Relaxed structures: Ba2V3O9

In Ba2V3O9, one V atom in 6 (site 2 of 3) was replaced by Br or Rh. All runs used one cell of 28 atoms, in which the atoms and the lattice relaxed.

Br substituting for V (site 2 of 3) in Ba2V3O9 (P21), 1 in 6, spin-polarized, relaxed in HSE06:
28
Lattice="-0.0381 -5.809 0.0685 -8.7967 -0.0477 0.3159 4.4051 0.115 -8.8285" pbc="T T T"
O 0.801 -4.964 -8.196
O -1.715 -5.666 -8.15
Ba -2.834 -2.948 -7.698
Br -0.353 -5.624 -7.222
O -4.906 -4.558 -6.952
O -4.915 -1.426 -6.856
Ba 1.878 -2.98 -6.335
O -0.653 -4.374 -6.198
V -4.874 -0.039 -5.936
O -1.308 -1.582 -5.733
O 2.468 -5.699 -5.303
O -3.177 -3.165 -4.85
O -3.5 -0.08 -4.81
V -2.157 -1.511 -4.358
V -2.543 -4.381 -3.787
O 1.596 -2.684 -3.725
O -1.429 -5.736 -3.475
O -1.243 -2.907 -3.222
V 0.436 -2.935 -2.555
O -3.549 -1.504 -2.439
Ba -6.044 -0.338 -2.281
O -3.533 -4.312 -2.221
O 0.727 -4.336 -1.69
O 0.625 -1.675 -1.46
V -3.739 -2.76 -1.332
Ba -1.424 -0.139 -0.861
O -5.275 -2.602 -0.719
O -2.598 -2.495 -0.133

Br substituting for V (site 2 of 3) in Ba2V3O9 (P21), 1 in 6, spin-polarized, relaxed in PBEsol:
28
Lattice="-0.0541 -5.7444 0.0898 -8.5577 -0.0754 0.2063 4.1796 0.162 -8.6544" pbc="T T T"
O 0.494 -4.763 -8.061
O -1.931 0.074 -7.98
Ba -2.898 -2.848 -7.604
Br -0.558 -5.577 -7.024
O -4.936 -4.441 -6.931
O -4.982 -1.379 -6.86
Ba 1.621 -2.89 -6.207
O -0.88 -4.364 -5.907
V -4.845 0.006 -5.924
O -1.183 -1.676 -5.667
O 2.261 -5.525 -5.105
O -3.241 -3.08 -4.872
O -3.395 -0.099 -4.876
V -2.12 -1.549 -4.306
V -2.447 -4.32 -3.873
O 1.669 -2.62 -3.615
O -1.338 -0.003 -3.547
O -1.188 -2.922 -3.226
V 0.461 -2.873 -2.476
O -3.407 -1.478 -2.501
O -3.47 -4.309 -2.306
Ba -5.841 -0.304 -2.309
O 0.735 -4.271 -1.57
V -3.612 -2.763 -1.394
O 0.604 -1.582 -1.397
Ba -1.428 -0.058 -0.867
O -5.135 -2.529 -0.735
O -2.424 -2.554 -0.216

Br substituting for V (site 2 of 3) in Ba2V3O9 (P21), 1 in 6, spin-polarized, relaxed in r2SCAN:
28
Lattice="-0.0586 -5.8117 0.089 -8.5547 -0.082 0.262 4.2314 0.1632 -8.7926" pbc="T T T"
O 0.516 -4.881 -8.245
O -1.898 0.072 -8.092
Ba -2.85 -2.887 -7.685
Br -0.516 -5.645 -7.178
O -4.914 -4.496 -6.931
O -4.919 -1.375 -6.919
Ba 1.615 -2.88 -6.302
O -0.808 -4.423 -6.085
V -4.838 -0.005 -5.957
O -1.169 -1.663 -5.704
O 2.238 -5.662 -5.227
O -3.16 -3.145 -4.88
O -3.418 -0.097 -4.864
V -2.091 -1.53 -4.343
V -2.469 -4.398 -3.864
O 1.681 -2.724 -3.665
O -1.353 -5.759 -3.487
O -1.18 -2.953 -3.254
V 0.47 -2.919 -2.518
O -3.372 -1.501 -2.488
O -3.495 -4.344 -2.297
Ba -5.821 -0.283 -2.313
O 0.733 -4.301 -1.58
O 0.627 -1.609 -1.466
V -3.576 -2.789 -1.382
Ba -1.384 -0.044 -0.86
O -5.065 -2.531 -0.658
O -2.351 -2.648 -0.24

Br substituting for V (site 2 of 3) in Ba2V3O9 (P21), 1 in 6, spin-polarized, relaxed in r2SCAN+D3(BJ)-ATM:
28
Lattice="-0.0721 -5.8352 0.1102 -8.3821 -0.1056 0.2168 4.1025 0.2081 -8.7122" pbc="T T T"
O 0.377 -4.838 -8.162
O -1.991 0.081 -8.004
Ba -2.873 -2.866 -7.639
Br -0.616 -5.646 -7.089
O -4.906 -4.488 -6.865
O -4.915 -1.338 -6.91
Ba 1.463 -2.829 -6.247
O -0.922 -4.439 -5.976
V -4.827 0.017 -5.929
O -1.193 -1.67 -5.699
O 2.058 -5.659 -5.144
O -3.17 -3.144 -4.841
O -3.417 -0.096 -4.821
V -2.085 -1.531 -4.309
V -2.42 -4.415 -3.889
O -1.25 0.045 -3.584
O -6.649 -2.833 -3.409
O -1.122 -2.981 -3.296
V 0.496 -2.92 -2.508
O -3.247 -1.512 -2.47
O -3.44 -4.361 -2.299
Ba -5.668 -0.289 -2.34
O 0.625 -1.6 -1.469
V -3.455 -2.819 -1.373
O -7.637 -4.4 -1.337
Ba -1.414 -5.828 -0.757
O -4.891 -2.497 -0.575
O -2.183 -2.772 -0.287

Rh substituting for V (site 2 of 3) in Ba2V3O9 (P21), 1 in 6, spin-polarized, relaxed in HSE06:
28
Lattice="-0.0298 -5.8898 0.0576 -8.4799 -0.0428 -0.0263 3.9109 0.1044 -8.5242" pbc="T T T"
O -2.414 -5.669 -8.156
Ba -3.181 -2.966 -7.771
O 0.498 -5.474 -7.518
Rh -1.091 -0.053 -7.05
O -5.086 -4.57 -6.979
O -5.227 -1.351 -6.841
Ba 1.187 -3.124 -6.197
V -5.03 -5.849 -5.891
O -1.384 -4.439 -5.869
O -1.236 -1.474 -5.894
O -3.465 -0.044 -4.959
O -3.336 -2.862 -4.903
O 2.181 -5.568 -4.839
V -2.399 -1.647 -4.33
V -2.219 -4.607 -4.16
O -1.129 -2.982 -3.561
O -6.801 -2.666 -3.647
O -1.317 -5.815 -3.512
V 0.414 -2.9 -2.594
O -3.423 -4.366 -2.524
O -3.234 -1.503 -2.541
Ba -5.782 -0.274 -2.391
O 0.665 -4.301 -1.712
V -3.469 -2.924 -1.552
O 0.48 -1.641 -1.489
O -4.926 -2.684 -0.777
Ba -1.446 -5.858 -0.74
O -2.26 -3.002 -0.417

Rh substituting for V (site 2 of 3) in Ba2V3O9 (P21), 1 in 6, spin-polarized, relaxed in PBEsol:
28
Lattice="-0.0108 -5.8354 0.0365 -8.3476 -0.016 -0.0027 3.8737 0.0609 -8.499" pbc="T T T"
O -2.377 -5.623 -8.214
Ba -3.083 -2.946 -7.745
O 0.548 -5.421 -7.582
Rh -1.068 -0.093 -7.055
O -4.987 -4.511 -6.972
O -5.153 -1.36 -6.811
Ba 1.171 -3.122 -6.236
V -4.952 -5.791 -5.871
O -1.395 -4.402 -5.756
O -1.224 -1.503 -5.783
O 2.102 -5.514 -4.855
O -3.349 -2.852 -4.86
O -3.414 -0.043 -4.879
V -2.349 -1.64 -4.337
V -2.129 -4.57 -4.161
O -6.653 -2.601 -3.66
O -1.214 -5.792 -3.504
O -1.141 -2.977 -3.508
V 0.447 -2.877 -2.591
O -3.321 -4.364 -2.52
O -3.15 -1.466 -2.531
Ba -5.645 -0.25 -2.359
O 0.714 -4.291 -1.717
V -3.366 -2.906 -1.549
O 0.535 -1.62 -1.467
Ba -1.383 -5.812 -0.755
O -4.833 -2.685 -0.763
O -2.133 -2.968 -0.412

Rh substituting for V (site 2 of 3) in Ba2V3O9 (P21), 1 in 6, spin-polarized, relaxed in r2SCAN:
28
Lattice="-0.0204 -5.9006 0.0567 -8.3372 -0.03 -0.017 3.8544 0.0973 -8.5211" pbc="T T T"
O -2.494 -5.714 -8.177
Ba -3.15 -2.946 -7.768
O 0.46 -5.459 -7.619
Rh -1.126 -0.073 -7.096
O -5.033 -4.545 -6.925
O -5.177 -1.335 -6.855
Ba 1.098 -3.098 -6.241
V -5.009 -5.852 -5.859
O -1.255 -1.488 -5.866
O -1.434 -4.46 -5.845
O -3.346 -2.862 -4.856
O -3.477 -0.042 -4.869
O 2.011 -5.614 -4.849
V -2.356 -1.649 -4.328
V -2.176 -4.616 -4.174
O -6.572 -2.683 -3.678
O -1.074 -2.996 -3.594
O -1.242 -5.819 -3.525
V 0.481 -2.915 -2.632
O -3.336 -4.37 -2.483
O -3.111 -1.499 -2.496
Ba -5.609 -0.237 -2.396
O 0.729 -4.315 -1.722
V -3.32 -2.926 -1.494
O 0.549 -1.637 -1.532
Ba -1.342 -5.863 -0.741
O -4.728 -2.661 -0.605
O -2.035 -3.028 -0.428

Rh substituting for V (site 2 of 3) in Ba2V3O9 (P21), 1 in 6, spin-polarized, relaxed in r2SCAN+D3(BJ)-ATM:
28
Lattice="-0.0241 -5.8954 0.0669 -8.248 -0.0357 -0.0224 3.8076 0.1151 -8.4814" pbc="T T T"
O -2.526 -5.706 -8.144
Ba -3.146 -2.935 -7.733
O 0.426 -5.425 -7.621
Rh -1.139 -0.077 -7.096
O -5.009 -4.53 -6.864
O -5.149 -1.324 -6.833
Ba 1.041 -3.075 -6.219
O -1.266 -1.477 -5.855
V -5.003 -5.844 -5.812
O -1.462 -4.46 -5.844
O 1.914 -5.617 -4.814
O -3.336 -2.854 -4.813
O -3.483 -0.042 -4.811
V -2.34 -1.641 -4.302
V -2.17 -4.604 -4.153
O -6.449 -2.692 -3.678
O -1.04 -2.991 -3.609
O -1.226 -5.804 -3.511
V 0.507 -2.914 -2.638
O -3.051 -1.495 -2.458
O -3.306 -4.351 -2.439
Ba -5.525 -0.233 -2.398
O 0.75 -4.307 -1.718
O 0.568 -1.634 -1.545
V -3.255 -2.915 -1.448
Ba -1.299 -5.849 -0.73
O -4.624 -2.618 -0.503
O -1.941 -3.037 -0.425
